Relaxed structures from a DFT study of Br on N's site in AlN (P63mc)

They can include metastable forms and reference structures, such as a clean host or a free molecule. Learned potentials proposed many of the starting structures, and made any amorphous part.

A periodic cell (Al32BrN31, charge +2), relaxed in r2SCAN:
64
Lattice="7.7677 2.6908 -4.9791 -1.5535 8.0724 -4.9791 7.7677 2.6908 4.9791" pbc="T T T"
N 4.643 9.844 -8.048
N 7.799 9.827 -8.049
Al 6.214 8.979 -7.449
Al 7.771 4.485 -5.67
N 7.766 6.328 -5.634
N 3.117 8.964 -5.565
N 6.219 8.974 -5.561
N 9.328 8.968 -5.566
N 10.881 11.657 -5.566
N 4.667 6.276 -5.544
Al 0.014 7.176 -4.982
Al 3.114 7.173 -4.966
Al 6.215 7.18 -4.981
Al 9.313 7.176 -4.978
Al 4.666 9.829 -4.955
Al 10.876 9.868 -4.979
Al 12.425 12.567 -4.978
Al 7.772 9.821 -4.946
Br 7.774 4.482 -3.192
N 1.56 4.484 -3.086
N 4.608 4.485 -3.068
N 10.926 4.48 -3.069
N 3.11 7.176 -3.069
N 6.189 7.223 -3.068
N 9.334 7.205 -3.069
N 12.387 7.198 -3.073
N 7.782 9.831 -3.07
N 4.666 9.864 -3.086
N 10.886 9.861 -3.084
N 13.943 9.894 -3.073
Al 3.057 3.58 -2.47
Al 1.593 6.239 -2.48
Al 4.657 6.283 -2.477
Al 10.868 6.276 -2.47
Al 3.163 8.957 -2.48
Al 6.198 9.019 -2.469
Al 9.365 8.997 -2.478
Al 12.422 8.975 -2.463
Al 10.874 11.611 -2.478
Al 5.877 3.405 -2.312
Al 9.665 3.391 -2.31
Al 7.759 6.663 -2.314
N 1.601 0.872 -0.657
N 13.94 6.259 -0.655
N 3.098 3.58 -0.574
N 4.659 6.281 -0.588
N 10.874 6.275 -0.582
N 6.218 8.984 -0.574
N 9.332 8.966 -0.586
N 6.198 3.587 -0.502
N 9.337 3.58 -0.497
N 7.761 6.296 -0.502
Al 3.115 1.783 -0.002
Al 4.616 4.514 0.035
Al 10.919 4.506 0.032
Al 6.168 7.202 0.035
Al 9.357 7.191 0.024
Al 12.427 7.176 -0.002
Al 7.766 4.488 0.061
N 10.914 4.493 1.908
N 7.766 4.488 2.032
Al 9.406 3.541 2.427
Al 6.122 3.559 2.428
Al 7.748 6.376 2.427

A periodic cell (Al32BrN31), relaxed in r2SCAN:
64
Lattice="7.7677 2.6908 -4.9791 -1.5535 8.0724 -4.9791 7.7677 2.6908 4.9791" pbc="T T T"
N 4.603 9.837 -8.022
N 7.788 9.839 -8.043
Al 6.195 8.977 -7.473
N 7.77 6.325 -5.674
Al 7.766 4.49 -5.622
N 4.66 6.269 -5.585
N 3.141 8.971 -5.554
N 6.227 8.968 -5.59
N 9.324 8.957 -5.599
N 10.864 11.652 -5.544
Al 6.212 7.162 -5.006
Al 9.331 7.158 -5.009
Al 7.777 9.849 -4.996
Al 3.156 7.191 -4.936
Al 4.701 9.811 -4.915
Al 10.847 9.849 -4.947
Al 12.386 12.584 -4.943
N 6.125 7.137 -3.155
N 9.416 7.117 -3.167
N 7.781 9.988 -3.178
N 1.553 4.486 -3.098
N 4.607 4.469 -3.073
N 10.978 4.454 -3.075
Br 7.753 4.563 -3.143
N 12.43 7.166 -3.077
N 10.802 9.817 -3.053
N 13.916 9.887 -3.076
N 3.125 7.172 -3.041
N 4.749 9.816 -3.041
Al 3.057 3.586 -2.495
Al 1.59 6.248 -2.505
Al 4.662 6.269 -2.477
Al 10.887 6.261 -2.495
Al 3.215 8.941 -2.455
Al 12.376 8.959 -2.487
Al 10.843 11.579 -2.468
Al 9.638 3.428 -2.374
Al 6.402 8.923 -2.401
Al 9.162 8.907 -2.409
Al 5.891 3.407 -2.313
Al 7.769 6.934 -2.243
N 1.604 0.885 -0.644
N 3.128 3.567 -0.616
N 9.338 3.6 -0.572
N 4.653 6.278 -0.575
N 10.864 6.283 -0.594
N 13.929 6.268 -0.64
N 6.2 3.561 -0.5
N 6.159 9.037 -0.47
N 9.387 9.031 -0.483
N 7.747 6.241 -0.444
Al 3.139 1.783 -0.002
Al 4.631 4.503 0.037
Al 10.894 4.507 0.017
Al 6.183 7.217 0.022
Al 9.319 7.217 -0.006
Al 12.414 7.189 -0.009
Al 7.779 9.855 0
Al 7.77 4.462 0.064
N 10.91 4.508 1.896
N 7.759 4.487 2.039
Al 6.16 3.52 2.445
Al 9.397 3.59 2.435
Al 7.733 6.362 2.396

A periodic cell (Al32BrN31, charge -2), relaxed in r2SCAN:
64
Lattice="7.7677 2.6908 -4.9791 -1.5535 8.0724 -4.9791 7.7677 2.6908 4.9791" pbc="T T T"
N 7.885 9.815 -8.103
N 4.593 9.875 -8.103
Al 3.128 8.974 -7.444
Al 6.214 9.196 -7.39
N 7.773 6.406 -5.842
N 10.896 11.651 -5.565
N 4.686 6.262 -5.507
N 6.213 8.932 -5.482
N 3.116 8.953 -5.539
N 9.344 8.959 -5.535
Al 6.273 7.134 -4.968
Al 9.266 7.141 -4.977
Al 0.042 7.209 -5.016
Al 12.429 12.62 -5.009
Al 4.734 4.457 -4.948
Al 3.145 7.174 -4.935
Al 4.662 9.802 -4.916
Al 7.77 9.799 -4.928
Al 10.87 9.884 -4.942
Br 7.808 4.546 -3.803
N 12.302 7.236 -3.053
N 4.638 9.781 -3.06
N 7.775 9.779 -3.07
N 4.79 4.439 -2.999
N 10.8 4.423 -3.012
N 1.708 4.524 -3.044
N 3.173 7.153 -3.044
N 6.268 7.159 -3.021
N 9.26 7.152 -3.024
N 10.851 9.873 -3.048
N 13.873 10.01 -3.018
Al 10.81 6.241 -2.451
Al 1.622 6.278 -2.457
Al 3.076 8.938 -2.464
Al 9.331 8.942 -2.466
Al 6.211 8.952 -2.471
Al 3.2 3.59 -2.433
Al 4.739 6.239 -2.449
Al 12.413 9.007 -2.428
Al 9.137 3.434 -2.189
Al 6.432 3.49 -2.185
Al 7.747 6.298 -2.139
Al 0.013 1.81 -1.044
N 1.663 0.844 -0.851
N 13.897 6.246 -0.841
N 10.899 6.29 -0.555
N 6.217 9.031 -0.587
N 9.383 8.987 -0.588
N 3.077 3.568 -0.536
N 4.662 6.304 -0.549
N 6.094 3.554 -0.253
N 9.441 3.559 -0.263
Al 7.762 4.525 -0.201
N 7.773 6.487 -0.178
Al 3.068 1.752 0.016
Al 4.567 4.526 0.065
Al 10.97 4.522 0.05
Al 6.133 7.303 0.112
Al 9.427 7.255 0.088
N 10.97 4.536 1.912
N 7.763 4.506 1.985
Al 6.087 3.545 2.236
Al 9.44 3.538 2.227
Al 7.766 6.466 2.209

A periodic cell (Al32BrN31, charge -2, atomic moments summing to 0.7 μB), relaxed in r2SCAN:
64
Lattice="7.7677 2.6908 -4.9791 -1.5535 8.0724 -4.9791 7.7677 2.6908 4.9791" pbc="T T T"
N 4.642 9.944 -8.035
N 7.839 9.902 -8.033
Al 3.145 8.994 -7.436
Al 6.219 9.116 -7.42
N 7.766 6.396 -5.829
N 4.688 6.273 -5.521
N 3.125 8.938 -5.544
N 6.223 8.964 -5.527
N 9.35 8.956 -5.54
N 10.913 11.658 -5.542
Al 4.722 4.463 -4.974
Al 9.269 7.143 -4.98
Al 0.035 7.228 -4.986
Al 6.271 7.151 -4.974
Al 12.441 12.635 -4.98
Al 3.144 7.166 -4.928
Al 4.66 9.784 -4.91
Al 7.79 9.781 -4.918
Al 10.868 9.882 -4.937
Br 7.8 4.479 -3.808
N 10.887 4.422 -3.055
N 1.662 4.544 -3.055
N 9.253 7.169 -3.054
N 4.672 9.762 -3.056
N 7.778 9.769 -3.061
N 4.718 4.448 -3.044
N 3.178 7.146 -3.035
N 6.285 7.163 -3.043
N 12.282 7.224 -3.042
N 10.852 9.891 -3.042
N 13.876 9.986 -3.042
Al 3.156 3.604 -2.45
Al 1.605 6.303 -2.453
Al 3.12 8.931 -2.456
Al 6.232 8.937 -2.451
Al 9.33 8.94 -2.457
Al 4.768 6.229 -2.447
Al 10.76 6.218 -2.442
Al 12.402 8.996 -2.437
Al 6.295 3.641 -2.17
Al 9.277 3.622 -2.175
Al 7.77 6.199 -2.167
Al 0.01 1.801 -1.043
N 1.668 0.84 -0.856
N 13.891 6.238 -0.85
N 3.071 3.569 -0.556
N 6.222 9.026 -0.557
N 9.367 8.986 -0.565
N 4.65 6.297 -0.545
N 10.894 6.29 -0.548
N 6.079 3.527 -0.225
N 9.456 3.523 -0.234
Al 7.765 4.497 -0.218
N 7.764 6.443 -0.22
Al 3.089 1.753 -0.008
Al 4.552 4.519 0.08
Al 10.972 4.526 0.06
Al 9.404 7.235 0.07
Al 6.14 7.269 0.081
N 10.974 4.542 1.916
N 7.761 4.501 1.991
Al 6.079 3.532 2.223
Al 9.443 3.529 2.217
Al 7.76 6.442 2.222

A periodic cell (Al32BrN31, charge -4), relaxed in r2SCAN:
64
Lattice="7.7677 2.6908 -4.9791 -1.5535 8.0724 -4.9791 7.7677 2.6908 4.9791" pbc="T T T"
N 7.783 9.895 -8.09
N 4.704 10.03 -7.967
Al 6.224 9.086 -7.433
N 7.754 6.397 -5.775
N 4.688 6.264 -5.55
N 3.156 8.905 -5.647
N 9.327 8.939 -5.484
N 6.211 8.963 -5.543
N 11.018 11.654 -5.392
Al 9.272 7.126 -4.965
Al 6.252 7.151 -4.969
Al 3.148 7.17 -4.946
Al 4.623 9.765 -4.898
Al 10.863 9.873 -4.929
Al 12.477 12.657 -4.918
Al 7.758 9.762 -4.846
Br 7.917 4.402 -3.786
N 4.652 4.467 -3.116
N 1.597 4.601 -3.059
N 3.21 7.134 -3.066
N 6.26 7.154 -3.065
N 12.27 7.221 -3.051
N 13.864 9.983 -3.053
N 9.232 7.106 -3.042
N 4.636 9.744 -3.033
N 7.764 9.667 -2.984
N 10.845 9.863 -3.046
Al 3.101 3.622 -2.544
Al 4.762 6.216 -2.453
Al 10.743 6.159 -2.466
Al 9.325 8.889 -2.45
Al 12.39 8.984 -2.452
Al 10.925 11.702 -2.545
Al 1.59 6.423 -2.409
Al 2.983 8.909 -2.365
Al 6.191 8.912 -2.433
Al 9.776 3.606 -2.283
Al 6.176 3.78 -2.194
Al 7.689 6.116 -2.194
Al -0.011 1.801 -1.022
N 1.658 0.835 -0.944
N 13.878 6.23 -0.808
N 3.062 3.627 -0.669
N 10.868 6.278 -0.559
N 9.376 8.982 -0.568
N 4.642 6.282 -0.543
N 6.222 9.018 -0.547
N 6.068 3.496 -0.268
Al 7.754 4.494 -0.257
N 7.758 6.438 -0.28
Al 3.128 1.786 -0.226
Al 10.851 4.393 -0.091
Al 7.807 9.925 -0.062
Al 12.45 7.139 -0.028
Al 4.542 4.493 0.069
Al 9.383 7.233 0.064
Al 6.14 7.258 0.066
N 9.222 3.489 0.213
N 3.297 1.881 1.583
N 10.974 4.552 1.88
Al 9.382 3.517 2.108
N 7.64 4.568 2.073
Al 6.051 3.516 2.269
Al 7.737 6.45 2.284

A periodic cell (Al32BrN31, charge -4, atomic moments summing to 0.6 μB), relaxed in r2SCAN:
64
Lattice="7.7677 2.6908 -4.9791 -1.5535 8.0724 -4.9791 7.7677 2.6908 4.9791" pbc="T T T"
N 7.819 9.823 -8.182
N 4.667 9.964 -8.029
Al 6.239 9.14 -7.424
N 7.757 6.403 -5.77
N 3.162 8.904 -5.633
N 4.693 6.268 -5.535
N 6.21 8.956 -5.524
N 9.32 8.955 -5.509
N 10.92 11.662 -5.491
Al 4.703 4.458 -4.973
Al 9.269 7.141 -4.972
Al 3.146 7.164 -4.954
Al 6.26 7.154 -4.965
Al 12.43 12.632 -4.962
Al 4.636 9.778 -4.904
Al 7.748 9.825 -4.886
Al 10.852 9.882 -4.95
Br 7.899 4.4 -3.768
N 4.715 4.464 -3.062
N 3.192 7.134 -3.064
N 6.263 7.137 -3.051
N 9.254 7.124 -3.057
N 10.854 9.869 -3.067
N 1.624 4.573 -3.049
N 12.256 7.218 -3.034
N 7.773 9.679 -2.999
N 4.651 9.751 -3.044
N 13.866 9.997 -3.037
Al 3.138 3.618 -2.514
Al 6.205 8.912 -2.454
Al 9.337 8.901 -2.473
Al 10.919 11.686 -2.528
Al 10.735 6.136 -2.437
Al 4.752 6.225 -2.448
Al 1.579 6.374 -2.438
Al 3.034 8.921 -2.434
Al 12.397 8.987 -2.445
Al 9.629 3.561 -2.299
Al 6.262 3.666 -2.186
Al 7.748 6.181 -2.193
Al -0.011 1.803 -1.005
N 1.66 0.838 -0.92
N 13.873 6.23 -0.8
N 3.059 3.617 -0.636
N 6.192 9.009 -0.576
N 9.388 8.974 -0.596
N 4.644 6.288 -0.545
N 10.885 6.312 -0.528
N 6.046 3.508 -0.252
Al 7.76 4.477 -0.327
N 7.757 6.449 -0.264
Al 3.131 1.774 -0.196
Al 10.808 4.459 -0.055
Al 7.801 9.899 -0.105
Al 4.534 4.5 0.086
Al 9.384 7.239 0.075
Al 6.141 7.265 0.083
N 9.227 3.552 0.285
N 3.279 1.828 1.629
N 10.994 4.56 1.906
Al 9.382 3.535 2.142
N 7.632 4.57 2.111
Al 6.055 3.532 2.268
Al 7.735 6.444 2.282

A periodic cell (Al32BrN31, charge -3, atomic moments summing to 0.3 μB), relaxed in r2SCAN:
64
Lattice="7.7677 2.6908 -4.9791 -1.5535 8.0724 -4.9791 7.7677 2.6908 4.9791" pbc="T T T"
N 4.599 9.911 -8.097
N 7.884 9.862 -8.088
Al 3.14 8.986 -7.447
Al 6.218 9.234 -7.386
N 7.77 6.403 -5.856
N 10.898 11.653 -5.563
N 4.691 6.264 -5.513
N 3.129 8.94 -5.549
N 6.22 8.934 -5.488
N 9.344 8.96 -5.547
Al 4.737 4.456 -4.961
Al 6.28 7.132 -4.967
Al 9.262 7.14 -4.986
Al 0.044 7.222 -5.008
Al 12.432 12.631 -5.008
Al 3.151 7.164 -4.93
Al 4.668 9.79 -4.909
Al 7.775 9.784 -4.919
Al 10.86 9.886 -4.942
Br 7.805 4.519 -3.825
N 10.866 4.412 -3.054
N 9.251 7.175 -3.061
N 4.663 9.759 -3.054
N 7.776 9.764 -3.06
N 4.753 4.434 -3.028
N 1.694 4.536 -3.044
N 3.196 7.138 -3.038
N 6.29 7.158 -3.032
N 12.264 7.233 -3.033
N 10.844 9.886 -3.048
N 13.858 10.027 -3.014
Al 1.619 6.294 -2.464
Al 3.102 8.927 -2.469
Al 6.226 8.932 -2.462
Al 9.33 8.936 -2.467
Al 3.184 3.6 -2.442
Al 4.79 6.213 -2.436
Al 10.74 6.203 -2.435
Al 12.403 9.008 -2.43
Al 6.404 3.571 -2.159
Al 9.158 3.556 -2.152
Al 7.775 6.196 -2.13
Al 0.011 1.804 -1.063
N 1.67 0.839 -0.877
N 13.891 6.239 -0.869
N 6.22 9.029 -0.575
N 9.382 8.981 -0.583
N 3.073 3.568 -0.549
N 4.649 6.304 -0.535
N 10.902 6.29 -0.54
N 6.072 3.538 -0.183
N 9.453 3.533 -0.186
Al 7.76 4.516 -0.231
N 7.76 6.482 -0.144
Al 3.079 1.747 -0.001
Al 4.549 4.525 0.088
Al 10.971 4.527 0.06
Al 9.419 7.241 0.084
Al 6.127 7.297 0.114
N 10.976 4.543 1.92
N 7.754 4.509 1.985
Al 6.073 3.539 2.195
Al 9.434 3.535 2.183
Al 7.754 6.466 2.187

A periodic cell (Al32BrN31, charge -1, atomic moments summing to 0.3 μB), relaxed in r2SCAN:
64
Lattice="7.7677 2.6908 -4.9791 -1.5535 8.0724 -4.9791 7.7677 2.6908 4.9791" pbc="T T T"
N 7.84 9.848 -8.051
N 4.647 9.925 -8.037
Al 3.142 8.984 -7.435
Al 6.216 9.084 -7.422
N 7.77 6.395 -5.811
N 4.683 6.274 -5.52
N 3.117 8.95 -5.537
N 6.221 8.968 -5.525
N 9.35 8.953 -5.529
N 10.911 11.657 -5.541
Al 4.718 4.468 -4.966
Al 9.272 7.142 -4.97
Al 0.036 7.211 -4.996
Al 6.262 7.157 -4.983
Al 12.44 12.625 -4.981
Al 3.136 7.174 -4.935
Al 4.656 9.796 -4.915
Al 7.788 9.794 -4.919
Al 10.875 9.881 -4.938
Br 7.808 4.503 -3.793
N 1.674 4.529 -3.054
N 12.317 7.226 -3.062
N 4.65 9.786 -3.06
N 7.779 9.782 -3.065
N 10.832 4.435 -3.015
N 4.738 4.458 -3.024
N 9.251 7.134 -3.015
N 3.154 7.16 -3.041
N 6.247 7.182 -3.048
N 10.856 9.88 -3.043
N 13.89 9.965 -3.046
Al 4.723 6.254 -2.457
Al 10.823 6.253 -2.453
Al 9.333 8.939 -2.456
Al 6.214 8.962 -2.456
Al 3.166 3.594 -2.44
Al 1.609 6.281 -2.448
Al 3.102 8.94 -2.449
Al 12.408 8.994 -2.438
Al 9.285 3.49 -2.213
Al 6.306 3.593 -2.202
Al 7.706 6.308 -2.185
Al 0.016 1.803 -1.019
N 1.664 0.844 -0.827
N 13.902 6.247 -0.818
N 4.659 6.298 -0.557
N 10.893 6.287 -0.561
N 6.22 9.024 -0.566
N 9.367 8.987 -0.572
N 3.076 3.569 -0.542
N 6.103 3.539 -0.289
N 9.442 3.545 -0.301
N 7.78 6.445 -0.26
Al 7.762 4.505 -0.184
Al 3.084 1.757 0.008
Al 4.573 4.52 0.056
Al 10.97 4.521 0.054
Al 9.413 7.244 0.073
Al 6.146 7.27 0.078
N 10.971 4.533 1.912
N 7.769 4.499 1.997
Al 7.772 6.441 2.247
Al 6.092 3.538 2.264
Al 9.449 3.532 2.262

A periodic cell (Al32BrN31, charge +1, atomic moments summing to 0.4 μB), relaxed in r2SCAN:
64
Lattice="7.7677 2.6908 -4.9791 -1.5535 8.0724 -4.9791 7.7677 2.6908 4.9791" pbc="T T T"
N 4.623 9.841 -8.036
N 7.792 9.835 -8.045
Al 6.204 8.977 -7.46
N 7.767 6.326 -5.656
Al 7.768 4.488 -5.63
N 4.659 6.268 -5.568
N 3.128 8.966 -5.56
N 6.221 8.971 -5.577
N 9.326 8.964 -5.582
N 10.873 11.652 -5.556
Al 0.011 7.17 -4.979
Al 3.131 7.179 -4.953
Al 6.208 7.169 -4.998
Al 9.324 7.167 -4.997
Al 7.773 9.836 -4.972
Al 10.863 9.856 -4.961
Al 12.407 12.572 -4.962
Al 4.682 9.819 -4.934
N 1.557 4.485 -3.087
N 4.609 4.471 -3.07
N 10.952 4.464 -3.071
Br 7.765 4.556 -3.146
N 3.113 7.171 -3.057
N 6.143 7.179 -3.122
N 9.388 7.166 -3.126
N 12.415 7.177 -3.076
N 4.712 9.837 -3.061
N 10.84 9.837 -3.066
N 7.781 9.91 -3.124
N 13.93 9.888 -3.071
Al 3.058 3.581 -2.481
Al 1.589 6.243 -2.489
Al 4.656 6.272 -2.478
Al 10.881 6.268 -2.484
Al 3.189 8.947 -2.469
Al 12.398 8.963 -2.477
Al 10.859 11.595 -2.474
Al 9.27 8.95 -2.45
Al 6.293 8.963 -2.439
Al 5.9 3.413 -2.322
Al 9.638 3.417 -2.349
Al 7.764 6.865 -2.264
N 1.601 0.878 -0.648
N 3.114 3.571 -0.596
N 4.656 6.277 -0.581
N 10.869 6.276 -0.589
N 13.937 6.262 -0.646
N 6.199 3.571 -0.507
N 9.338 3.589 -0.539
N 7.757 6.272 -0.472
N 6.188 9.007 -0.525
N 9.356 8.992 -0.539
Al 3.127 1.782 -0.001
Al 4.626 4.505 0.035
Al 10.906 4.504 0.025
Al 6.175 7.205 0.035
Al 9.342 7.199 0.019
Al 12.42 7.179 -0.005
Al 7.768 4.477 0.058
N 10.91 4.498 1.903
N 7.764 4.485 2.029
Al 6.148 3.537 2.439
Al 9.398 3.565 2.434
Al 7.741 6.364 2.413

A periodic cell (Al32BrN31, charge -1, atomic moments summing to 0.4 μB), relaxed in r2SCAN:
64
Lattice="7.7677 2.6908 -4.9791 -1.5535 8.0724 -4.9791 7.7677 2.6908 4.9791" pbc="T T T"
N 7.748 9.802 -8.085
N 4.625 9.835 -8.003
Al 6.211 8.973 -7.459
Al 8.309 11.38 -7.273
N 7.802 6.316 -5.657
Al 7.791 4.486 -5.565
N 4.699 6.261 -5.59
N 3.165 8.966 -5.56
N 6.249 8.966 -5.569
N 9.35 8.927 -5.54
N 10.907 11.663 -5.487
Al 4.674 4.495 -4.974
Al 9.363 7.145 -4.988
Al 6.245 7.155 -4.998
Al 7.81 9.859 -4.982
Al 3.193 7.182 -4.945
Al 4.711 9.803 -4.887
Al 10.865 9.851 -4.935
Al 12.419 12.584 -4.922
N 6.176 7.117 -3.152
N 7.791 9.989 -3.159
N 1.579 4.535 -3.07
N 4.658 4.453 -3.062
Br 7.857 4.519 -3.092
N 11.008 4.52 -3.121
N 3.221 7.127 -3.083
N 9.447 7.123 -3.148
N 12.462 7.169 -3.063
N 13.937 9.881 -3.062
N 4.737 9.788 -3.013
N 10.826 9.818 -3.04
Al 3.08 3.611 -2.493
Al 4.714 6.252 -2.475
Al 10.914 6.267 -2.486
Al 1.617 6.355 -2.458
Al 12.402 8.957 -2.484
Al 10.86 11.586 -2.469
Al 3.15 8.885 -2.42
Al 6.411 8.91 -2.395
Al 9.175 8.907 -2.403
Al 5.956 3.412 -2.305
Al 7.805 6.923 -2.23
N 1.628 0.884 -0.648
N 3.155 3.575 -0.62
N 4.68 6.274 -0.567
N 10.887 6.287 -0.576
N 13.957 6.268 -0.619
N 6.217 3.557 -0.482
N 9.335 3.619 -0.522
N 6.171 9.028 -0.481
N 9.414 9.039 -0.49
N 7.771 6.253 -0.422
Al 3.165 1.789 -0.007
Al 10.912 4.502 0.034
Al 6.206 7.221 0.036
Al 9.344 7.237 0.023
Al 7.792 9.847 -0.003
Al 4.653 4.5 0.051
Al 7.781 4.472 0.085
N 10.923 4.522 1.915
N 7.768 4.495 2.047
Al 9.402 3.599 2.437
Al 7.769 6.373 2.411
Al 6.184 3.502 2.465

A periodic cell (Al78BrN77, charge +2), relaxed in r2SCAN:
156
Lattice="10.8748 2.6908 4.9791 6.2141 5.3816 -9.9581 -1.5535 8.0724 9.9581" pbc="T T T"
Al 8.114 6.082 -7.305
N 10.873 6.279 -5.557
N 4.638 6.27 -5.517
N 7.789 6.269 -5.508
Al 12.427 7.175 -4.964
Al 4.664 4.46 -4.927
Al 6.212 7.178 -4.947
Al 9.349 7.192 -4.92
N 15.505 7.133 -3.075
N 6.214 7.179 -3.066
N 12.421 7.174 -3.056
N 7.765 9.863 -3.051
N 10.843 9.877 -3.077
N 13.924 9.867 -3.078
N 4.658 4.484 -3.049
N 7.761 4.486 -3.038
N 9.33 7.176 -3.039
Al 3.106 3.588 -2.474
Al 6.207 3.581 -2.463
Al 13.948 6.22 -2.486
Al 4.661 6.281 -2.467
Al 7.764 6.284 -2.468
Al 6.208 8.972 -2.466
Al 9.312 8.973 -2.463
Al 12.357 8.976 -2.483
Al 10.873 6.267 -2.449
Al 15.186 8.774 -2.334
N 1.598 0.871 -0.661
N 3.096 3.584 -0.573
N 6.205 3.583 -0.573
N 4.66 6.278 -0.574
N 7.759 6.286 -0.579
N 13.99 6.283 -0.592
N 6.21 8.972 -0.572
N 9.324 8.976 -0.576
N 12.427 8.979 -0.588
N 4.661 11.675 -0.573
N 7.775 11.657 -0.576
N 10.877 11.66 -0.582
N 13.983 11.66 -0.576
N 10.878 6.273 -0.538
Al 3.12 1.788 -0.01
Al 4.654 4.486 0.012
Al 7.747 4.495 -0.003
Al 3.113 7.184 0.006
Al 6.208 7.18 0.017
Al 9.306 7.186 -0.002
Al 12.443 7.188 -0.002
Al 4.662 9.874 0.014
Al 7.767 9.862 0.01
Al 10.871 9.873 0.017
Al 6.226 12.551 -0.006
Al 9.328 12.554 0.011
Al 12.422 12.558 0.012
Al 10.877 4.484 0.051
Al 13.954 9.887 0.053
Br 0.001 1.794 1.781
N 3.163 1.79 1.905
N 1.574 4.53 1.904
N 4.651 4.485 1.912
N 7.737 4.5 1.888
N 3.131 7.194 1.902
N 6.211 7.178 1.912
N 9.297 7.191 1.889
N 12.452 7.198 1.889
N 7.77 9.846 1.907
N 4.665 9.877 1.913
N 10.875 9.864 1.915
N 13.983 9.876 1.931
N 6.245 12.517 1.907
N 9.325 12.557 1.917
N 12.427 12.551 1.911
N 15.53 12.562 1.931
N 10.877 4.484 2.035
Al 9.233 3.541 2.418
Al 10.874 6.378 2.419
Al 3.114 3.592 2.51
Al 6.201 3.592 2.497
Al 1.592 6.336 2.491
Al 4.667 6.281 2.5
Al 7.758 6.285 2.495
Al 3.12 8.975 2.498
Al 6.211 8.965 2.502
Al 9.321 8.973 2.5
Al 12.433 8.984 2.508
Al 7.802 11.606 2.501
Al 4.663 11.654 2.512
Al 10.88 11.655 2.505
Al 13.978 11.667 2.519
Al 9.391 14.35 2.501
Al 12.436 14.335 2.5
N 9.275 3.564 4.317
Al 10.875 4.485 4.259
N 10.873 6.331 4.317
N -0.003 3.613 4.44
N 3.099 3.584 4.405
N 6.202 3.585 4.399
N 1.563 6.275 4.388
N 4.662 6.28 4.398
N 7.772 6.275 4.4
N 3.113 8.969 4.393
N 6.215 8.972 4.401
N 9.316 8.979 4.401
N 12.428 8.979 4.404
N 4.662 11.668 4.408
N 7.764 11.666 4.401
N 10.867 11.66 4.404
N 13.981 11.67 4.411
N 12.421 14.345 4.402
Al 1.577 4.499 5.029
Al 4.655 4.492 4.985
Al 7.755 4.482 4.966
Al 3.115 7.18 4.99
Al 6.214 7.177 4.985
Al 9.316 7.186 4.966
Al 12.427 7.188 4.971
Al 1.569 9.87 4.974
Al 4.663 9.863 4.989
Al 7.761 9.871 4.992
Al 10.872 9.871 4.991
Al 6.213 12.529 5.039
Al 12.42 12.549 4.99
Al 9.321 12.557 5.001
Al 13.971 15.244 4.97
N 0.009 7.144 6.864
N 3.103 7.181 6.888
N 6.21 7.179 6.885
N 9.292 7.224 6.879
N 1.584 9.878 6.863
N 4.662 9.87 6.885
N 7.745 9.899 6.892
N 10.871 9.866 6.9
N 12.417 12.525 6.892
N 9.317 12.556 6.905
Al 0.089 8.919 7.399
Al 1.564 6.27 7.486
Al 4.655 6.286 7.478
Al 7.75 6.289 7.487
Al 3.123 8.971 7.478
Al 6.206 8.973 7.475
Al 9.282 9.026 7.471
Al 7.762 11.678 7.508
Al 10.862 11.656 7.497
Al 10.869 6.68 7.623
N 3.115 8.965 9.377
N 6.214 8.965 9.37
N 9.32 8.963 9.366
N 7.772 11.665 9.42
N 10.869 11.66 9.412
Al 9.292 7.188 10.01
Al 10.879 9.847 9.953
Al 4.667 9.864 9.964
Al 7.762 9.851 9.956
N 7.77 9.838 11.846
N 4.691 9.873 11.865
Al 9.325 8.972 12.464
